Relaxed structures: Pb2ZrTiO6

In Pb2ZrTiO6, every Ti atom was replaced by Sn or Hf. Each began in the structure of Pb2ZrTiO6, and the atoms and the lattice relaxed within its symmetry.

Pb2ZrHfO6 (Amm2), held on the lattice of Pb2ZrTiO6, relaxed in PBEsol (VASP):
{"group": "Amm2", "cell": {"a": 4.021, "b": 8.008, "c": 8.367}, "sites": [["Hf", "2b", 0.5, 0, 0.9688], ["O", "2a", 0, 0, 0.0033], ["O", "2a", 0, 0, 0.5086], ["O", "2b", 0.5, 0, 0.2305], ["O", "2b", 0.5, 0, 0.7341], ["O", "4e", 0.5, 0.2493, 0.0072], ["Pb", "4d", 0, 0.2473, 0.6924], ["Zr", "2b", 0.5, 0, 0.4655]]}
